Relaxed structures: La3Rh2In3

In La3Rh2In3, one In atom in 9 was replaced by Cd or Hg. All runs used one cell of 24 atoms, in which the atoms and the lattice relaxed.

Cd substituting for In in La3Rh2In3 (P31m), 1 in 9, relaxed in r2SCAN:
24
Lattice="3.8604 -6.6864 3.9734 3.8572 6.684 3.9725 -7.7171 0.0016 3.9725" pbc="T T T"
In -0.897 -1.561 2
In 1.8 -0.004 2
Cd -0.889 1.54 1.997
La 1.622 -2.809 3.976
La -3.237 0.005 3.996
La 1.615 2.806 3.996
Rh -3.894 2.21 5.946
Rh 0.034 4.477 5.946
Rh -0.016 -4.449 5.97
Rh -3.87 -2.209 5.974
Rh 3.861 -2.21 5.97
In -0.897 -1.562 5.986
In 1.802 -0.004 5.986
Rh 3.848 2.247 5.974
In -0.913 1.581 6.08
La -2.244 -3.916 7.923
La 1.631 -2.824 7.942
La -3.26 -0.023 7.941
La 4.514 -0.014 7.923
La 1.65 2.812 7.941
La -2.268 3.928 7.941
In -0.906 1.569 9.8
In -0.905 -1.587 9.887
In 1.827 -0.01 9.887

Cd substituting for In in La3Rh2In3 (P31m), 1 in 9, relaxed in PBEsol:
24
Lattice="3.807 -6.5939 3.9245 3.8101 6.5947 3.9229 -7.6162 -0.0023 3.9229" pbc="T T T"
In -0.886 -1.536 1.977
In 1.773 -0.001 1.977
Cd -0.879 1.522 1.976
La 1.599 -2.77 3.932
La -3.193 0.003 3.943
La 1.594 2.767 3.943
Rh -0.011 -4.397 5.894
Rh -3.813 -2.191 5.896
Rh 3.814 -2.189 5.894
In -0.889 -1.546 5.919
In 1.784 -0.003 5.919
Rh -3.833 2.179 5.874
Rh 3.804 2.207 5.896
Rh 0.029 4.409 5.874
In -0.901 1.56 5.997
La -2.23 -3.865 7.827
La 1.609 -2.787 7.844
La -3.219 -0.018 7.844
La 4.462 -0.002 7.827
La 1.625 2.779 7.844
La -2.24 3.879 7.835
In -0.898 1.555 9.682
In -0.897 -1.567 9.756
In 1.806 -0.007 9.756

Hg substituting for In in La3Rh2In3 (P31m), 1 in 9, relaxed in r2SCAN:
24
Lattice="3.8691 -6.7015 3.966 3.8504 6.6883 3.9619 -7.7175 0.0096 3.9619" pbc="T T T"
In -0.878 -1.579 1.978
In 1.807 -0.029 1.978
Hg -0.895 1.55 2.003
La 1.632 -2.827 3.976
La -3.218 0.008 3.977
La 1.602 2.791 3.977
Rh -3.915 2.201 5.919
Rh 0.051 4.491 5.919
Rh -0.089 -4.417 5.969
Rh -3.88 -2.224 5.963
Rh 3.869 -2.132 5.969
In -0.9 -1.566 6.011
In 1.806 -0.004 6.011
Rh 3.866 2.248 5.963
In -0.903 1.564 6.099
La -2.266 -3.941 7.907
La 1.651 -2.86 7.921
La -3.279 -0.02 7.927
La 4.546 -0.008 7.907
La 1.657 2.83 7.927
La -2.27 3.932 7.906
In -0.905 1.568 9.73
In -0.901 -1.602 9.842
In 1.838 -0.021 9.842

Hg substituting for In in La3Rh2In3 (P31m), 1 in 9, relaxed in PBEsol:
24
Lattice="3.8156 -6.6088 3.9181 3.7987 6.5965 3.9138 -7.6121 0.0085 3.9138" pbc="T T T"
In -0.871 -1.545 1.959
In 1.773 -0.018 1.959
Hg -0.885 1.534 1.976
La 1.609 -2.786 3.935
La -3.174 0.01 3.928
La 1.578 2.754 3.928
Rh -0.051 -4.379 5.892
Rh -3.816 -2.194 5.886
Rh 3.818 -2.145 5.892
In -0.889 -1.549 5.949
In 1.786 -0.004 5.949
Rh -3.844 2.177 5.853
Rh 3.808 2.207 5.886
Rh 0.037 4.418 5.853
In -0.895 1.55 6.023
La -2.251 -3.889 7.813
La 1.63 -2.823 7.827
La -3.237 -0.014 7.832
La 4.494 0.005 7.813
La 1.631 2.796 7.832
La -2.245 3.889 7.805
In -0.898 1.556 9.614
In -0.893 -1.579 9.709
In 1.814 -0.016 9.709
